Relaxed structures: Rb2CrF5

Biaxial strain was applied to Rb2CrF5 in the (001) plane. Positive strain is tensile. Indices refer to the conventional cell of the ordered crystal (P4/mmm). The atoms and the rest of the lattice relaxed, so that the only stress is the imposed one.

Rb2CrF5 (P4/mmm), spin-polarized, relaxed in HSE06:
{"group": "P4/mmm", "cell": {"a": 6.323, "c": 3.885}, "sites": [["Cr", "1a", 0, 0, 0], ["F", "1b", 0, 0, 0.5], ["F", "4j", 0.2117, 0.2117, 0], ["Rb", "2e", 0, 0.5, 0.5]]}

Rb2CrF5 (P4/mmm), spin-polarized, relaxed in HSE03:
{"group": "P4/mmm", "cell": {"a": 6.324, "c": 3.886}, "sites": [["Cr", "1a", 0, 0, 0], ["F", "1b", 0, 0, 0.5], ["F", "4j", 0.2118, 0.2118, 0], ["Rb", "2e", 0, 0.5, 0.5]]}

Rb2CrF5 (P4/mmm), +1.5% biaxial strain in the (001) plane, spin-polarized, relaxed in HSE06:
{"group": "P4/mmm", "cell": {"a": 6.418, "c": 3.873}, "sites": [["Cr", "1a", 0, 0, 0], ["F", "1b", 0, 0, 0.5], ["F", "4j", 0.2089, 0.2089, 0], ["Rb", "2e", 0, 0.5, 0.5]]}

Rb2CrF5 (P4/mmm), +1.5% biaxial strain in the (001) plane, spin-polarized, relaxed in PBEsol:
{"group": "P4/mmm", "cell": {"a": 6.295, "c": 3.843}, "sites": [["Cr", "1a", 0, 0, 0], ["F", "1b", 0, 0, 0.5], ["F", "4j", 0.213, 0.213, 0], ["Rb", "2e", 0, 0.5, 0.5]]}

Rb2CrF5 (P4/mmm), +1.5% biaxial strain in the (001) plane, spin-polarized, relaxed in r2SCAN:
{"group": "P4/mmm", "cell": {"a": 6.314, "c": 3.86}, "sites": [["Cr", "1a", 0, 0, 0], ["F", "1b", 0, 0, 0.5], ["F", "4j", 0.2127, 0.2127, 0], ["Rb", "2e", 0, 0.5, 0.5]]}

Rb2CrF5 (P4/mmm), +1.5% biaxial strain in the (001) plane, spin-polarized, relaxed in HSE03:
{"group": "P4/mmm", "cell": {"a": 6.419, "c": 3.874}, "sites": [["Cr", "1a", 0, 0, 0], ["F", "1b", 0, 0, 0.5], ["F", "4j", 0.209, 0.209, 0], ["Rb", "2e", 0, 0.5, 0.5]]}

Rb2CrF5 (P4/mmm), +3% biaxial strain in the (001) plane, spin-polarized, relaxed in HSE06:
{"group": "P4/mmm", "cell": {"a": 6.513, "c": 3.863}, "sites": [["Cr", "1a", 0, 0, 0], ["F", "1b", 0, 0, 0.5], ["F", "4j", 0.2063, 0.2063, 0], ["Rb", "2e", 0, 0.5, 0.5]]}

Rb2CrF5 (P4/mmm), +3% biaxial strain in the (001) plane, spin-polarized, relaxed in PBEsol:
{"group": "P4/mmm", "cell": {"a": 6.388, "c": 3.833}, "sites": [["Cr", "1a", 0, 0, 0], ["F", "1b", 0, 0, 0.5], ["F", "4j", 0.2103, 0.2103, 0], ["Rb", "2e", 0, 0.5, 0.5]]}

Rb2CrF5 (P4/mmm), +3% biaxial strain in the (001) plane, spin-polarized, relaxed in r2SCAN:
{"group": "P4/mmm", "cell": {"a": 6.408, "c": 3.849}, "sites": [["Cr", "1a", 0, 0, 0], ["F", "1b", 0, 0, 0.5], ["F", "4j", 0.2099, 0.2099, 0], ["Rb", "2e", 0, 0.5, 0.5]]}

Rb2CrF5 (P4/mmm), +3% biaxial strain in the (001) plane, spin-polarized, relaxed in HSE03:
{"group": "P4/mmm", "cell": {"a": 6.514, "c": 3.864}, "sites": [["Cr", "1a", 0, 0, 0], ["F", "1b", 0, 0, 0.5], ["F", "4j", 0.2063, 0.2063, 0], ["Rb", "2e", 0, 0.5, 0.5]]}

Rb2CrF5 (P4/mmm), +4.5% biaxial strain in the (001) plane, spin-polarized, relaxed in HSE06:
{"group": "P4/mmm", "cell": {"a": 6.608, "c": 3.855}, "sites": [["Cr", "1a", 0, 0, 0], ["F", "1b", 0, 0, 0.5], ["F", "4j", 0.2036, 0.2036, 0], ["Rb", "2e", 0, 0.5, 0.5]]}

Rb2CrF5 (P4/mmm), +4.5% biaxial strain in the (001) plane, spin-polarized, relaxed in PBEsol:
{"group": "P4/mmm", "cell": {"a": 6.481, "c": 3.824}, "sites": [["Cr", "1a", 0, 0, 0], ["F", "1b", 0, 0, 0.5], ["F", "4j", 0.2076, 0.2076, 0], ["Rb", "2e", 0, 0.5, 0.5]]}

Rb2CrF5 (P4/mmm), +4.5% biaxial strain in the (001) plane, spin-polarized, relaxed in r2SCAN:
{"group": "P4/mmm", "cell": {"a": 6.501, "c": 3.839}, "sites": [["Cr", "1a", 0, 0, 0], ["F", "1b", 0, 0, 0.5], ["F", "4j", 0.2073, 0.2073, 0], ["Rb", "2e", 0, 0.5, 0.5]]}

Rb2CrF5 (P4/mmm), +4.5% biaxial strain in the (001) plane, spin-polarized, relaxed in HSE03:
{"group": "P4/mmm", "cell": {"a": 6.608, "c": 3.856}, "sites": [["Cr", "1a", 0, 0, 0], ["F", "1b", 0, 0, 0.5], ["F", "4j", 0.2037, 0.2037, 0], ["Rb", "2e", 0, 0.5, 0.5]]}

Rb2CrF5 (P4/mmm), +4.5% biaxial strain in the (001) plane, other dimensions held, spin-polarized, relaxed in HSE06:
{"group": "P4/mmm", "cell": {"a": 6.608, "c": 3.885}, "sites": [["Cr", "1a", 0, 0, 0], ["F", "1b", 0, 0, 0.5], ["F", "4j", 0.2035, 0.2035, 0], ["Rb", "2e", 0, 0.5, 0.5]]}

Rb2CrF5 (P4/mmm), +4.5% biaxial strain in the (001) plane, other dimensions held, spin-polarized, relaxed in PBEsol:
{"group": "P4/mmm", "cell": {"a": 6.481, "c": 3.856}, "sites": [["Cr", "1a", 0, 0, 0], ["F", "1b", 0, 0, 0.5], ["F", "4j", 0.2074, 0.2074, 0], ["Rb", "2e", 0, 0.5, 0.5]]}

Rb2CrF5 (P4/mmm), +4.5% biaxial strain in the (001) plane, other dimensions held, spin-polarized, relaxed in r2SCAN:
{"group": "P4/mmm", "cell": {"a": 6.501, "c": 3.874}, "sites": [["Cr", "1a", 0, 0, 0], ["F", "1b", 0, 0, 0.5], ["F", "4j", 0.2071, 0.2071, 0], ["Rb", "2e", 0, 0.5, 0.5]]}

Rb2CrF5 (P4/mmm), +4.5% biaxial strain in the (001) plane, other dimensions held, spin-polarized, relaxed in HSE03:
{"group": "P4/mmm", "cell": {"a": 6.608, "c": 3.886}, "sites": [["Cr", "1a", 0, 0, 0], ["F", "1b", 0, 0, 0.5], ["F", "4j", 0.2036, 0.2036, 0], ["Rb", "2e", 0, 0.5, 0.5]]}
